Relaxed structures: Au

Biaxial strain was applied to pure Au in the (111) plane. Positive strain is tensile. The atoms and the rest of the lattice relaxed, so that the only stress is the imposed one.

Au (Fm-3m), relaxed in r2SCAN (VASP):
{"group": "Fm-3m", "cell": {"a": 4.127}, "sites": [["Au", "4a", 0, 0, 0]]}

Au (Fm-3m), relaxed in rSCAN (GPAW):
{"group": "Fm-3m", "cell": {"a": 4.143}, "sites": [["Au", "4a", 0, 0, 0]]}

Au (Fm-3m), relaxed in HSE06 (VASP):
{"group": "Fm-3m", "cell": {"a": 4.127}, "sites": [["Au", "4a", 0, 0, 0]]}

Au (Fm-3m), -1.5% biaxial strain in the (111) plane, relaxed in r2SCAN (VASP):
{"group": "R-3m", "cell": {"a": 2.874, "c": 7.32}, "sites": [["Au", "3a", 0, 0, 0]]}

Au (Fm-3m), -1.5% biaxial strain in the (111) plane, relaxed in PBEsol (GPAW):
{"group": "R-3m", "cell": {"a": 2.858, "c": 7.254}, "sites": [["Au", "3a", 0, 0, 0]]}

Au (Fm-3m), -1.5% biaxial strain in the (111) plane, relaxed in LDA (Quantum ESPRESSO):
{"group": "R-3m", "cell": {"a": 2.817, "c": 7.148}, "sites": [["Au", "3a", 0, 0, 0]]}

Au (Fm-3m), -1.5% biaxial strain in the (111) plane, relaxed in rSCAN (GPAW):
{"group": "R-3m", "cell": {"a": 2.885, "c": 7.337}, "sites": [["Au", "3a", 0, 0, 0]]}

Au (Fm-3m), -0.75% biaxial strain in the (111) plane, relaxed in r2SCAN (VASP):
{"group": "R-3m", "cell": {"a": 2.896, "c": 7.243}, "sites": [["Au", "3a", 0, 0, 0]]}

Au (Fm-3m), -0.75% biaxial strain in the (111) plane, relaxed in PBEsol (GPAW):
{"group": "R-3m", "cell": {"a": 2.88, "c": 7.189}, "sites": [["Au", "3a", 0, 0, 0]]}

Au (Fm-3m), -0.75% biaxial strain in the (111) plane, relaxed in LDA (Quantum ESPRESSO):
{"group": "R-3m", "cell": {"a": 2.838, "c": 7.079}, "sites": [["Au", "3a", 0, 0, 0]]}

Au (Fm-3m), -0.75% biaxial strain in the (111) plane, relaxed in rSCAN (GPAW):
{"group": "R-3m", "cell": {"a": 2.907, "c": 7.263}, "sites": [["Au", "3a", 0, 0, 0]]}

Au (Fm-3m), +0.75% biaxial strain in the (111) plane, relaxed in r2SCAN (VASP):
{"group": "R-3m", "cell": {"a": 2.94, "c": 7.055}, "sites": [["Au", "3a", 0, 0, 0]]}

Au (Fm-3m), +0.75% biaxial strain in the (111) plane, relaxed in PBEsol (GPAW):
{"group": "R-3m", "cell": {"a": 2.923, "c": 7.03}, "sites": [["Au", "3a", 0, 0, 0]]}

Au (Fm-3m), +0.75% biaxial strain in the (111) plane, relaxed in LDA (Quantum ESPRESSO):
{"group": "R-3m", "cell": {"a": 2.881, "c": 6.932}, "sites": [["Au", "3a", 0, 0, 0]]}

Au (Fm-3m), +0.75% biaxial strain in the (111) plane, relaxed in rSCAN (GPAW):
{"group": "R-3m", "cell": {"a": 2.951, "c": 7.091}, "sites": [["Au", "3a", 0, 0, 0]]}

Au (Fm-3m), +1.5% biaxial strain in the (111) plane, relaxed in r2SCAN (VASP):
{"group": "R-3m", "cell": {"a": 2.961, "c": 6.988}, "sites": [["Au", "3a", 0, 0, 0]]}

Au (Fm-3m), +1.5% biaxial strain in the (111) plane, relaxed in PBEsol (GPAW):
{"group": "R-3m", "cell": {"a": 2.945, "c": 6.97}, "sites": [["Au", "3a", 0, 0, 0]]}

Au (Fm-3m), +1.5% biaxial strain in the (111) plane, relaxed in LDA (Quantum ESPRESSO):
{"group": "R-3m", "cell": {"a": 2.903, "c": 6.869}, "sites": [["Au", "3a", 0, 0, 0]]}

Au (Fm-3m), +1.5% biaxial strain in the (111) plane, relaxed in rSCAN (GPAW):
{"group": "R-3m", "cell": {"a": 2.973, "c": 7.024}, "sites": [["Au", "3a", 0, 0, 0]]}

Au (Fm-3m), +1.5% biaxial strain in the (111) plane, relaxed in HSE06 (VASP):
{"group": "R-3m", "cell": {"a": 2.962, "c": 7.002}, "sites": [["Au", "3a", 0, 0, 0]]}

Au (Fm-3m), +1.5% biaxial strain in the (111) plane, other dimensions held, relaxed in r2SCAN (VASP):
{"group": "R-3m", "cell": {"a": 2.961, "c": 7.147}, "sites": [["Au", "3a", 0, 0, 0]]}

Au (Fm-3m), +1.5% biaxial strain in the (111) plane, other dimensions held, relaxed in PBEsol (GPAW):
{"group": "R-3m", "cell": {"a": 2.945, "c": 7.107}, "sites": [["Au", "3a", 0, 0, 0]]}

Au (Fm-3m), +1.5% biaxial strain in the (111) plane, other dimensions held, relaxed in LDA (Quantum ESPRESSO):
{"group": "R-3m", "cell": {"a": 2.903, "c": 7.005}, "sites": [["Au", "3a", 0, 0, 0]]}

Au (Fm-3m), +1.5% biaxial strain in the (111) plane, other dimensions held, relaxed in rSCAN (GPAW):
{"group": "R-3m", "cell": {"a": 2.973, "c": 7.175}, "sites": [["Au", "3a", 0, 0, 0]]}
